Relaxed structures: YGaAl2

In YGaAl2, one Al atom in 16 was replaced by Si, Sn or Pb. All runs used one cell of 32 atoms, in which the atoms and the lattice relaxed.

YGaAl2 (P4/mmm), relaxed in HSE12s:
{"group": "P4/mmm", "cell": {"a": 4.235, "c": 4.265}, "sites": [["Al", "2e", 0, 0.5, 0.5], ["Ga", "1c", 0.5, 0.5, 0], ["Y", "1a", 0, 0, 0]]}

Si substituting for Al in YGaAl2 (P4/mmm), 1 in 16, relaxed in r2SCAN:
{"group": "Fmmm", "cell": {"a": 8.548, "b": 16.787, "c": 16.939}, "sites": [["Al", "4b", 0, 0, 0.5], ["Al", "8c", 0, 0.25, 0.25], ["Al", "8h", 0, 0.2488, 0.5], ["Al", "8i", 0, 0, 0.2498], ["Al", "16m", 0, 0.1239, 0.1265], ["Al", "16m", 0, 0.1257, 0.3758], ["Ga", "16j", 0.25, 0.25, 0.1241], ["Ga", "16n", 0.2401, 0, 0.3728], ["Si", "4a", 0, 0, 0], ["Y", "16k", 0.25, 0.1253, 0.25], ["Y", "16o", 0.2443, 0.1221, 0]]}

Si substituting for Al in YGaAl2 (P4/mmm), 1 in 16, relaxed in PBEsol:
{"group": "Fmmm", "cell": {"a": 8.488, "b": 16.676, "c": 16.821}, "sites": [["Al", "4b", 0, 0, 0.5], ["Al", "8c", 0, 0.25, 0.25], ["Al", "8h", 0, 0.249, 0.5], ["Al", "8i", 0, 0, 0.2501], ["Al", "16m", 0, 0.1236, 0.1262], ["Al", "16m", 0, 0.1256, 0.3758], ["Ga", "16j", 0.25, 0.25, 0.1242], ["Ga", "16n", 0.2437, 0, 0.3731], ["Si", "4a", 0, 0, 0], ["Y", "16k", 0.25, 0.1253, 0.25], ["Y", "16o", 0.2445, 0.1222, 0]]}

Si substituting for Al in YGaAl2 (P4/mmm), 1 in 16, relaxed in HSE06:
{"group": "Fmmm", "cell": {"a": 8.538, "b": 16.817, "c": 16.972}, "sites": [["Al", "4a", 0, 0, 0], ["Al", "8c", 0, 0.25, 0.25], ["Al", "8h", 0, 0.2489, 0], ["Al", "8i", 0, 0, 0.2501], ["Al", "16m", 0, 0.1237, 0.3735], ["Al", "16m", 0, 0.1258, 0.1242], ["Ga", "16j", 0.25, 0.25, 0.1242], ["Ga", "16n", 0.2418, 0, 0.127], ["Si", "4b", 0, 0, 0.5], ["Y", "16k", 0.25, 0.1252, 0.25], ["Y", "16o", 0.2442, 0.1221, 0.5]]}

Si substituting for Al in YGaAl2 (P4/mmm), 1 in 16, relaxed in HSE12s:
{"group": "Fmmm", "cell": {"a": 8.544, "b": 16.833, "c": 16.982}, "sites": [["Al", "4a", 0, 0, 0], ["Al", "8c", 0, 0.25, 0.25], ["Al", "8h", 0, 0.2488, 0], ["Al", "8i", 0, 0, 0.2502], ["Al", "16m", 0, 0.1237, 0.3735], ["Al", "16m", 0, 0.1258, 0.1242], ["Ga", "16j", 0.25, 0.25, 0.1242], ["Ga", "16n", 0.2421, 0, 0.127], ["Si", "4b", 0, 0, 0.5], ["Y", "16k", 0.25, 0.1252, 0.25], ["Y", "16o", 0.2441, 0.1221, 0.5]]}

Sn substituting for Al in YGaAl2 (P4/mmm), 1 in 16, relaxed in r2SCAN:
{"group": "Fmmm", "cell": {"a": 8.646, "b": 16.914, "c": 16.941}, "sites": [["Al", "4b", 0, 0, 0.5], ["Al", "8c", 0, 0.25, 0.25], ["Al", "8h", 0, 0.245, 0], ["Al", "8i", 0, 0, 0.2504], ["Al", "16m", 0, 0.1252, 0.3737], ["Al", "16m", 0, 0.1271, 0.1302], ["Ga", "16k", 0.25, 0.1251, 0.25], ["Ga", "16o", 0.2279, 0.1274, 0.5], ["Sn", "4a", 0, 0, 0], ["Y", "16j", 0.25, 0.25, 0.125], ["Y", "16n", 0.2496, 0, 0.3748]]}

Sn substituting for Al in YGaAl2 (P4/mmm), 1 in 16, relaxed in PBEsol:
{"group": "Fmmm", "cell": {"a": 8.575, "b": 16.805, "c": 16.832}, "sites": [["Al", "4b", 0, 0, 0.5], ["Al", "8c", 0, 0.25, 0.25], ["Al", "8h", 0, 0.245, 0], ["Al", "8i", 0, 0, 0.2502], ["Al", "16m", 0, 0.1253, 0.3737], ["Al", "16m", 0, 0.1269, 0.1294], ["Ga", "16k", 0.25, 0.1251, 0.25], ["Ga", "16o", 0.2321, 0.1274, 0.5], ["Sn", "4a", 0, 0, 0], ["Y", "16j", 0.25, 0.25, 0.1251], ["Y", "16n", 0.2494, 0, 0.3747]]}

Sn substituting for Al in YGaAl2 (P4/mmm), 1 in 16, relaxed in HSE06:
{"group": "Fmmm", "cell": {"a": 8.638, "b": 16.949, "c": 16.971}, "sites": [["Al", "4b", 0, 0, 0.5], ["Al", "8c", 0, 0.25, 0.25], ["Al", "8h", 0, 0.2444, 0], ["Al", "8i", 0, 0, 0.2504], ["Al", "16m", 0, 0.1252, 0.3734], ["Al", "16m", 0, 0.1271, 0.1295], ["Ga", "16k", 0.25, 0.1251, 0.25], ["Ga", "16o", 0.2296, 0.1273, 0.5], ["Sn", "4a", 0, 0, 0], ["Y", "16j", 0.25, 0.25, 0.125], ["Y", "16n", 0.2497, 0, 0.3747]]}

Sn substituting for Al in YGaAl2 (P4/mmm), 1 in 16, relaxed in HSE12s:
{"group": "Fmmm", "cell": {"a": 8.644, "b": 16.958, "c": 16.987}, "sites": [["Al", "4a", 0, 0, 0], ["Al", "8c", 0, 0.25, 0.25], ["Al", "8h", 0, 0.2443, 0.5], ["Al", "8i", 0, 0, 0.2496], ["Al", "16m", 0, 0.1251, 0.1266], ["Al", "16m", 0, 0.1271, 0.3704], ["Ga", "16k", 0.25, 0.1251, 0.25], ["Ga", "16o", 0.2298, 0.1273, 0], ["Sn", "4b", 0, 0, 0.5], ["Y", "16j", 0.25, 0.25, 0.125], ["Y", "16n", 0.2497, 0, 0.1253]]}

Pb substituting for Al in YGaAl2 (P4/mmm), 1 in 16, relaxed in r2SCAN:
{"group": "Fmmm", "cell": {"a": 8.685, "b": 16.912, "c": 16.991}, "sites": [["Al", "4b", 0, 0, 0.5], ["Al", "8c", 0, 0.25, 0.25], ["Al", "8h", 0, 0.2428, 0], ["Al", "8i", 0, 0, 0.2506], ["Al", "16m", 0, 0.1253, 0.3732], ["Al", "16m", 0, 0.1279, 0.133], ["Ga", "16k", 0.25, 0.1252, 0.25], ["Ga", "16o", 0.2198, 0.128, 0.5], ["Pb", "4a", 0, 0, 0], ["Y", "16j", 0.25, 0.25, 0.125], ["Y", "16n", 0.2491, 0, 0.3742]]}

Pb substituting for Al in YGaAl2 (P4/mmm), 1 in 16, relaxed in PBEsol:
{"group": "Fmmm", "cell": {"a": 8.606, "b": 16.809, "c": 16.88}, "sites": [["Al", "4b", 0, 0, 0.5], ["Al", "8c", 0, 0.25, 0.25], ["Al", "8h", 0, 0.2428, 0], ["Al", "8i", 0, 0, 0.25], ["Al", "16m", 0, 0.1254, 0.3731], ["Al", "16m", 0, 0.1275, 0.1318], ["Ga", "16k", 0.25, 0.1252, 0.25], ["Ga", "16o", 0.2254, 0.1279, 0.5], ["Pb", "4a", 0, 0, 0], ["Y", "16j", 0.25, 0.25, 0.1251], ["Y", "16n", 0.2483, 0, 0.3741]]}

Pb substituting for Al in YGaAl2 (P4/mmm), 1 in 16, relaxed in HSE06:
{"group": "Fmmm", "cell": {"a": 8.675, "b": 16.949, "c": 17.019}, "sites": [["Al", "4a", 0, 0, 0], ["Al", "8c", 0, 0.25, 0.25], ["Al", "8h", 0, 0.242, 0.5], ["Al", "8i", 0, 0, 0.2496], ["Al", "16m", 0, 0.1253, 0.1272], ["Al", "16m", 0, 0.1278, 0.368], ["Ga", "16k", 0.25, 0.1252, 0.25], ["Ga", "16o", 0.2223, 0.1279, 0], ["Pb", "4b", 0, 0, 0.5], ["Y", "16j", 0.25, 0.25, 0.125], ["Y", "16n", 0.2489, 0, 0.1258]]}

Pb substituting for Al in YGaAl2 (P4/mmm), 1 in 16, relaxed in HSE12s:
{"group": "Fmmm", "cell": {"a": 8.68, "b": 16.959, "c": 17.036}, "sites": [["Al", "4a", 0, 0, 0], ["Al", "8c", 0, 0.25, 0.25], ["Al", "8h", 0, 0.2418, 0.5], ["Al", "8i", 0, 0, 0.2496], ["Al", "16m", 0, 0.1252, 0.1272], ["Al", "16m", 0, 0.1278, 0.3679], ["Ga", "16k", 0.25, 0.1252, 0.25], ["Ga", "16o", 0.2222, 0.1279, 0], ["Pb", "4b", 0, 0, 0.5], ["Y", "16j", 0.25, 0.25, 0.125], ["Y", "16n", 0.2489, 0, 0.1258]]}
